Monoclinic HfPtS4 from first principles

HfPtS4 was derived from HfZrS4 (C2/m; itself made from HfS2 by substitution) by replacing Zr by Pt.

How was it computed?
Structure relaxed by PBE+D3(BJ) in the program VASP. Also run on that structure: the hybrid HSE06@PBE (GPAW). Relaxed separately: the machine-learned potential PET-MAD-S 1.6+D3(BJ).

Computing times, on virtual CPUs of a shared server
Method | k-points | One run
PBE+D3(BJ) (VASP) | 11×11×11 | not given
HSE06@PBE (GPAW) | 6×6×6 | 22 min on 8 CPUs
PET-MAD-S 1.6+D3(BJ) | n/a | under 1 s on 1 CPU
One run is the wall time to compute the 6-atom cell from scratch, at fixed geometry with those k-points, plus any analysis of its bands, orbitals and charges, which differs between methods.

The HSE06@PBE k-mesh misses a band edge, which was reached by a step of 0.19 eV along the PBE+D3(BJ) bands. Spin-orbit coupling is left out of the properties listed below, though the crystal holds Pt. The formation energy's elemental references include the S8 molecule. In PBE+D3(BJ), the conduction edge lies off the points of symmetry and was only roughly located, which at times puts the electron mass 10% or more off.

Where are the atoms?
{"space_group": "C2/m (No. 12)", "abc_angstrom": [12.598, 3.571, 5.886], "angles": [90, 114.57, 90], "sites": [["S", "4i", 0.1285, 0, 0.443], ["S", "4i", 0.3771, 0, 0.0308], ["Pt", "2a", 0, 0, 0], ["Hf", "2d", 0, 0.5, 0.5]]}

What does the calculation predict?
Band gap (eV): PBE+D3(BJ) gives 0.43, HSE06@PBE gives 1.14
Formation energy (eV/atom): PBE+D3(BJ) gives −0.981, PET-MAD-S 1.6+D3(BJ) gives −1.120
Volume per atom (Å³): PBE+D3(BJ) gives 20.07, PET-MAD-S 1.6+D3(BJ) gives 20.62
Bulk modulus (GPa): PET-MAD-S 1.6+D3(BJ) gives 40
Harmonic-mean electron mass (m_e): PBE+D3(BJ) gives 0.377

In PBE+D3(BJ) the gap is indirect; the valence edge is mainly S p; the conduction edge is mainly Pt d and S p.

What is known of its stability?
At 0 K, PET-MAD-S 1.6+D3(BJ) finds it unstable, with imaginary vibration at the zone centre (down to 32i cm⁻¹).